Relaxed structures: YSc4AlN6

One point defect at a time was put into YSc4AlN6: Y-on-Al antisite; Y vacancy. The perfect cell has 48 atoms. Its lattice was held, and the atoms relaxed.

YSc4AlN6 (P3m1), relaxed in PBEsol:
{"group": "P3m1", "cell": {"a": 3.167, "c": 15.454}, "sites": [["Al", "1a", 0, 0, 0.9963], ["N", "1a", 0, 0, 0.2349], ["N", "1a", 0, 0, 0.7575], ["N", "1b", "1/3", "2/3", 0.0687], ["N", "1b", "1/3", "2/3", 0.5908], ["N", "1c", "2/3", "1/3", 0.4242], ["N", "1c", "2/3", "1/3", 0.9238], ["Sc", "1a", 0, 0, 0.5075], ["Sc", "1b", "1/3", "2/3", 0.841], ["Sc", "1c", "2/3", "1/3", 0.1515], ["Sc", "1c", "2/3", "1/3", 0.6741], ["Y", "1b", "1/3", "2/3", 0.3297]]}

YSc4AlN6 (P3m1), relaxed in r2SCAN+D3(BJ)-ATM:
{"group": "P3m1", "cell": {"a": 3.177, "c": 15.522}, "sites": [["Al", "1a", 0, 0, 0.0037], ["N", "1a", 0, 0, 0.2424], ["N", "1a", 0, 0, 0.7651], ["N", "1b", "1/3", "2/3", 0.4092], ["N", "1b", "1/3", "2/3", 0.9317], ["N", "1c", "2/3", "1/3", 0.0757], ["N", "1c", "2/3", "1/3", 0.5759], ["Sc", "1a", 0, 0, 0.4925], ["Sc", "1b", "1/3", "2/3", 0.1587], ["Sc", "1c", "2/3", "1/3", 0.3257], ["Sc", "1c", "2/3", "1/3", 0.8488], ["Y", "1b", "1/3", "2/3", 0.6705]]}

A neutral Y-on-Al antisite in YSc4AlN6 (P3m1), 48-atom cell, relaxed in r2SCAN:
{"group": "P3m1", "cell": {"a": 6.369, "c": 15.559}, "sites": [["Al", "3d", 0.5, 0, 0.0036], ["N", "1a", 0, 0, 0.2443], ["N", "1a", 0, 0, 0.7632], ["N", "1b", "1/3", "2/3", 0.077], ["N", "1b", "1/3", "2/3", 0.5753], ["N", "1c", "2/3", "1/3", 0.4099], ["N", "1c", "2/3", "1/3", 0.9304], ["N", "3d", 0.0036, 0.5018, 0.246], ["N", "3d", 0.1664, 0.3328, 0.4104], ["N", "3d", 0.1754, 0.3507, 0.9256], ["N", "3d", 0.3328, 0.1664, 0.5748], ["N", "3d", 0.3509, 0.1754, 0.0818], ["N", "3d", 0.5018, 0.0036, 0.7614], ["Sc", "1a", 0, 0, 0.4925], ["Sc", "1b", "1/3", "2/3", 0.3284], ["Sc", "1b", "1/3", "2/3", 0.8452], ["Sc", "1c", "2/3", "1/3", 0.1623], ["Sc", "3d", 0.0001, 0.5, 0.4925], ["Sc", "3d", 0.1691, 0.3382, 0.1634], ["Sc", "3d", 0.3332, 0.1666, 0.3278], ["Sc", "3d", 0.3381, 0.1691, 0.844], ["Y", "1a", 0, 0, 0.0038], ["Y", "1c", "2/3", "1/3", 0.6675], ["Y", "3d", 0.1666, 0.3332, 0.6686]]}

A neutral Y-on-Al antisite in YSc4AlN6 (P3m1), 48-atom cell, relaxed in PBEsol:
{"group": "P3m1", "cell": {"a": 6.333, "c": 15.454}, "sites": [["Al", "3d", 0.5, 0, 0.0037], ["N", "1a", 0, 0, 0.2446], ["N", "1a", 0, 0, 0.7631], ["N", "1b", "1/3", "2/3", 0.0772], ["N", "1b", "1/3", "2/3", 0.575], ["N", "1c", "2/3", "1/3", 0.4099], ["N", "1c", "2/3", "1/3", 0.9304], ["N", "3d", 0.0033, 0.5016, 0.2461], ["N", "3d", 0.1664, 0.3328, 0.4104], ["N", "3d", 0.1751, 0.3501, 0.9252], ["N", "3d", 0.3329, 0.1665, 0.5745], ["N", "3d", 0.3502, 0.1751, 0.0824], ["N", "3d", 0.5016, 0.0033, 0.7615], ["Sc", "1a", 0, 0, 0.4925], ["Sc", "1b", "1/3", "2/3", 0.3286], ["Sc", "1b", "1/3", "2/3", 0.8444], ["Sc", "1c", "2/3", "1/3", 0.1633], ["Sc", "3d", 0, 0.5, 0.4924], ["Sc", "3d", 0.1689, 0.3378, 0.1636], ["Sc", "3d", 0.333, 0.1665, 0.328], ["Sc", "3d", 0.3378, 0.1689, 0.8439], ["Y", "1a", 0, 0, 0.0038], ["Y", "1c", "2/3", "1/3", 0.6674], ["Y", "3d", 0.1666, 0.3331, 0.6684]]}

A neutral Y-on-Al antisite in YSc4AlN6 (P3m1), 48-atom cell, relaxed in r2SCAN+D3(BJ)-ATM:
{"group": "P3m1", "cell": {"a": 6.353, "c": 15.522}, "sites": [["Al", "3d", 0.3333, 0.1666, 0.0037], ["N", "1a", 0, 0, 0.4098], ["N", "1a", 0, 0, 0.9305], ["N", "1b", "1/3", "2/3", 0.2442], ["N", "1b", "1/3", "2/3", 0.7634], ["N", "1c", "2/3", "1/3", 0.077], ["N", "1c", "2/3", "1/3", 0.5752], ["N", "3d", 0.0005, 0.5003, 0.4104], ["N", "3d", 0.1578, 0.3157, 0.0818], ["N", "3d", 0.1669, 0.3338, 0.5747], ["N", "3d", 0.3298, 0.1649, 0.7615], ["N", "3d", 0.3369, 0.1684, 0.246], ["N", "3d", 0.5088, 0.0175, 0.9257], ["Sc", "1a", 0, 0, 0.1625], ["Sc", "1b", "1/3", "2/3", 0.4925], ["Sc", "1c", "2/3", "1/3", 0.3284], ["Sc", "1c", "2/3", "1/3", 0.8451], ["Sc", "3d", 0.1643, 0.3286, 0.8442], ["Sc", "3d", 0.1668, 0.3335, 0.3277], ["Sc", "3d", 0.3334, 0.1667, 0.4924], ["Sc", "3d", 0.5024, 0.0048, 0.1634], ["Y", "1a", 0, 0, 0.6675], ["Y", "1b", "1/3", "2/3", 0.0038], ["Y", "3d", 0.0002, 0.5001, 0.6687]]}

A neutral Y vacancy in YSc4AlN6 (P3m1), 48-atom cell, spin-polarized, relaxed in r2SCAN:
{"group": "P3m1", "cell": {"a": 6.369, "c": 15.559}, "sites": [["Al", "1b", "1/3", "2/3", 0.0016], ["Al", "3d", 0.3306, 0.1653, 0.0033], ["N", "1a", 0, 0, 0.4088], ["N", "1a", 0, 0, 0.9325], ["N", "1b", "1/3", "2/3", 0.2414], ["N", "1b", "1/3", "2/3", 0.7644], ["N", "1c", "2/3", "1/3", 0.0767], ["N", "1c", "2/3", "1/3", 0.5767], ["N", "3d", 0.0022, 0.5011, 0.9346], ["N", "3d", 0.1659, 0.3318, 0.0762], ["N", "3d", 0.1734, 0.3468, 0.5699], ["N", "3d", 0.3327, 0.1664, 0.2416], ["N", "3d", 0.3465, 0.1732, 0.7717], ["N", "3d", 0.5007, 0.0014, 0.4065], ["Sc", "1a", 0, 0, 0.1593], ["Sc", "1b", "1/3", "2/3", 0.4908], ["Sc", "1c", "2/3", "1/3", 0.3273], ["Sc", "1c", "2/3", "1/3", 0.8507], ["Sc", "3d", 0.1639, 0.3277, 0.8446], ["Sc", "3d", 0.1664, 0.3327, 0.3262], ["Sc", "3d", 0.3278, 0.1639, 0.4961], ["Sc", "3d", 0.5, 0, 0.1587], ["Y", "3d", 0, 0.5, 0.6703]]}

A neutral Y vacancy in YSc4AlN6 (P3m1), 48-atom cell, spin-polarized, relaxed in PBEsol (doubtful):
{"group": "P3m1", "cell": {"a": 6.333, "c": 15.454}, "sites": [["Al", "1b", "1/3", "2/3", 0.0015], ["Al", "3d", 0.3313, 0.1657, 0.0031], ["N", "1a", 0, 0, 0.4089], ["N", "1a", 0, 0, 0.932], ["N", "1b", "1/3", "2/3", 0.2418], ["N", "1b", "1/3", "2/3", 0.7643], ["N", "1c", "2/3", "1/3", 0.0772], ["N", "1c", "2/3", "1/3", 0.5764], ["N", "3d", 0.0027, 0.5013, 0.9344], ["N", "3d", 0.1659, 0.3318, 0.0769], ["N", "3d", 0.1735, 0.347, 0.5699], ["N", "3d", 0.3327, 0.1663, 0.2418], ["N", "3d", 0.3466, 0.1733, 0.7715], ["N", "3d", 0.501, 0.002, 0.4065], ["Sc", "1a", 0, 0, 0.1593], ["Sc", "1b", "1/3", "2/3", 0.4913], ["Sc", "1c", "2/3", "1/3", 0.3273], ["Sc", "1c", "2/3", "1/3", 0.8498], ["Sc", "3d", 0.0001, 0.5, 0.1588], ["Sc", "3d", 0.1637, 0.3273, 0.8443], ["Sc", "3d", 0.1665, 0.333, 0.3263], ["Sc", "3d", 0.3275, 0.1637, 0.4962], ["Y", "3d", 0.0001, 0.5, 0.6702]]}

A neutral Y vacancy in YSc4AlN6 (P3m1), 48-atom cell, spin-polarized, relaxed in r2SCAN+D3(BJ)-ATM:
{"group": "P3m1", "cell": {"a": 6.353, "c": 15.522}, "sites": [["Al", "1b", "1/3", "2/3", 0.0017], ["Al", "3d", 0.3308, 0.1654, 0.0033], ["N", "1a", 0, 0, 0.4087], ["N", "1a", 0, 0, 0.9326], ["N", "1b", "1/3", "2/3", 0.2414], ["N", "1b", "1/3", "2/3", 0.7646], ["N", "1c", "2/3", "1/3", 0.0766], ["N", "1c", "2/3", "1/3", 0.5765], ["N", "3d", 0.0022, 0.5011, 0.9347], ["N", "3d", 0.1659, 0.3318, 0.0762], ["N", "3d", 0.1733, 0.3466, 0.57], ["N", "3d", 0.3328, 0.1664, 0.2415], ["N", "3d", 0.3462, 0.1731, 0.7716], ["N", "3d", 0.5007, 0.0014, 0.4065], ["Sc", "1a", 0, 0, 0.1592], ["Sc", "1b", "1/3", "2/3", 0.4907], ["Sc", "1c", "2/3", "1/3", 0.3272], ["Sc", "1c", "2/3", "1/3", 0.8507], ["Sc", "3d", 0.1639, 0.3277, 0.8447], ["Sc", "3d", 0.1664, 0.3327, 0.3262], ["Sc", "3d", 0.3279, 0.1639, 0.496], ["Sc", "3d", 0.5, 0, 0.1586], ["Y", "3d", 0.5, 0, 0.6704]]}
